Crystal record: MnCoPt2Pd2Ni10 (I4/mmm)

This crystal was built from FePtPdNi5 (P4/mmm; itself made from Ni3Fe by substitution) by replacing Fe by Co, then replacing 50% of the Co by Mn in an ordered pattern.

We optimised the atoms and lattice with plane-wave r2SCAN in VASP, keeping the symmetry. For comparison we relaxed it with PBEsol (VASP).

Computing times, on virtual CPUs of a shared Intel Xeon server
Method | k-points | One run
r2SCAN (VASP) | 6×6×6 | not given
PBEsol (VASP) | 6×6×6 | not given
OFR2 (VASP) | 6×6×6 | not given
PBEsol+DMFT (w2dynamics) | 8×8×8 | 25 min on 16 CPUs
One run is the wall time to compute the 16-atom cell from scratch, at fixed geometry with those k-points, plus any analysis of its bands, orbitals and charges, which differs between methods. DMFT's k-points and times are for primitive cells, which can have fewer atoms, and one run covers its bands and all the iterations of its loop.

r2SCAN tends to overstate a metal's moments. The formation energy's elemental references include antiferromagnetic fcc Mn. The spins were started parallel, and another order may lie lower.

Property | r2SCAN | PBEsol
Formation energy (eV/atom) | −0.063 | −0.011
Spin moment per atom (μB) | 0.89 | 0.74
Volume per atom (Å³) | 12.04 | 11.72

It has no band gap in r2SCAN, and the states at the Fermi level are mainly Ni d. r2SCAN in the program GPAW has no result, as it didn't converge within the allowed steps. Dynamical mean-field theory (PBEsol+DMFT in w2dynamics; U = 7.3 eV and J = 0.88 eV on Co d; U = 6 eV and J = 0.76 eV on Mn d; U = 8.5 eV and J = 0.93 eV on Ni d; U = 5.1 eV and J = 0.7 eV on Pd d) describes the paramagnet at 600 K. Such results depend on U and J. The paramagnet is a metal whose carriers scatter off the localised d electrons of Mn and Co, so no mass enhancement is given. It has unscreened d moments of up to 3.8 μB.

At 0 K, the machine-learned potential MACE-MPA-0 finds no imaginary vibration in a supercell of 64 atoms. Its r2SCAN energy of mixing from CoPtPdNi5 and MnPtPdNi5 in the P4/mmm structure is −5 meV/atom.

The crystal is tetragonal (I4/mmm). Its primitive cell in fractional coordinates:
a, b, c = 5.262, 5.262, 7.889 Å; α, β, γ = 109.48°, 109.48°, 90°
Mn 0.25 0.25 0.5
Co 0.75 0.75 0.5
Ni 0.6229 0.1106 0.7335
Ni 0.1106 0.6229 0.7335
Ni 0.1106 0.1106 0.7335
Ni 0.6229 0.6229 0.7335
Ni 0.3894 0.8771 0.2665
Ni 0.8771 0.3894 0.2665
Ni 0.8771 0.8771 0.2665
Ni 0.3894 0.3894 0.2665
Ni 0.25 0.75 0.5
Ni 0.75 0.25 0.5
Pd 0 0.5 0
Pd 0.5 0 0
Pt 0.0061 0.0061 0.0122
Pt 0.4939 0.4939 0.9878